Relaxed structures: CaF2

The outermost plane of F on both faces of a (010) film of CaF2 was replaced by H, Cl or Br. The film has 24 atoms in its cell. They relaxed, at the in-plane lattice that an earlier step gave it.

A (010) film of CaF2, about 7 Å thick, relaxed in PBEsol (Quantum ESPRESSO):
24
Lattice="6.9592 0 0 0 5.9085 0 0 0 18.3466" pbc="T T F"
F 0.701 0.557 6.155
F 2.778 3.512 6.155
F 4.604 0.192 6.647
F 5.835 3.146 6.647
Ca 2.708 1.363 6.749
Ca 0.772 4.318 6.749
Ca 6.203 1.319 7.923
Ca 4.236 4.273 7.923
F 1.19 2.552 8.086
F 2.29 5.506 8.086
F 4.012 2.075 8.393
F 6.427 5.029 8.393
F 0.532 0.879 9.954
F 2.947 3.833 9.954
F 4.669 0.402 10.261
F 5.769 3.356 10.261
Ca 2.724 1.635 10.424
Ca 0.756 4.59 10.424
Ca 6.188 1.591 11.598
Ca 4.251 4.545 11.598
F 1.124 2.763 11.699
F 2.356 5.717 11.699
F 4.181 2.397 12.192
F 6.258 5.351 12.192

A (010) film of CaF2, about 7 Å thick, with H for the outermost F, relaxed in PBEsol (Quantum ESPRESSO):
24
Lattice="6.9592 0 0 0 5.9085 0 0 0 19.0876" pbc="T T F"
H 0.696 0.534 6.478
H 2.784 3.489 6.478
F 4.629 0.157 7.044
F 5.81 3.112 7.044
Ca 2.729 1.317 7.083
Ca 0.75 4.271 7.083
Ca 6.207 1.293 8.31
Ca 4.231 4.247 8.31
F 1.216 2.511 8.399
F 2.264 5.465 8.399
F 3.992 2.046 8.766
F 6.447 5 8.766
F 0.512 0.909 10.322
F 2.967 3.863 10.322
F 4.696 0.443 10.689
F 5.743 3.398 10.689
Ca 2.728 1.662 10.778
Ca 0.752 4.616 10.778
Ca 6.209 1.637 12.004
F 1.149 2.797 12.044
Ca 4.23 4.591 12.004
F 2.331 5.751 12.044
H 4.176 2.42 12.61
H 6.263 5.374 12.61

A (010) film of CaF2, about 7 Å thick, with Cl for the outermost F, relaxed in PBEsol (Quantum ESPRESSO):
24
Lattice="6.9592 0 0 0 5.9085 0 0 0 19.0876" pbc="T T F"
Cl 0.48 0.648 5.801
Cl 3 3.602 5.801
Ca 2.818 1.194 6.962
Ca 0.661 4.148 6.962
F 4.689 0.088 7.162
F 5.75 3.042 7.162
F 1.289 2.429 8.281
F 2.191 5.383 8.281
Ca 6.203 1.252 8.381
Ca 4.235 4.207 8.381
F 3.948 1.991 8.767
F 6.491 4.945 8.767
F 0.469 0.963 10.321
F 3.011 3.918 10.321
Ca 2.724 1.702 10.706
Ca 0.756 4.656 10.706
F 4.769 0.525 10.807
F 5.67 3.48 10.807
F 1.21 2.866 11.925
F 2.27 5.82 11.925
Ca 6.298 1.76 12.125
Ca 4.141 4.714 12.125
Cl 3.959 2.307 13.286
Cl 6.479 5.261 13.286

A (010) film of CaF2, about 7 Å thick, with Br for the outermost F, relaxed in PBEsol (Quantum ESPRESSO):
24
Lattice="6.9592 0 0 0 5.9085 0 0 0 19.0876" pbc="T T F"
Br 0.409 0.679 5.56
Br 3.071 3.633 5.56
Ca 2.836 1.154 6.917
Ca 0.644 4.109 6.917
F 4.703 0.067 7.192
F 5.736 3.021 7.192
F 1.307 2.387 8.215
F 2.173 5.341 8.215
Ca 6.213 1.232 8.384
Ca 4.226 4.186 8.384
F 3.937 1.967 8.766
F 6.502 4.921 8.766
F 0.457 0.987 10.321
F 3.023 3.941 10.321
Ca 2.733 1.723 10.704
Ca 0.746 4.677 10.704
F 4.786 0.567 10.873
F 5.652 3.522 10.873
F 1.223 2.887 11.896
F 2.256 5.841 11.896
Ca 6.316 1.8 12.171
Ca 4.123 4.754 12.171
Br 3.889 2.275 13.528
Br 6.55 5.229 13.528
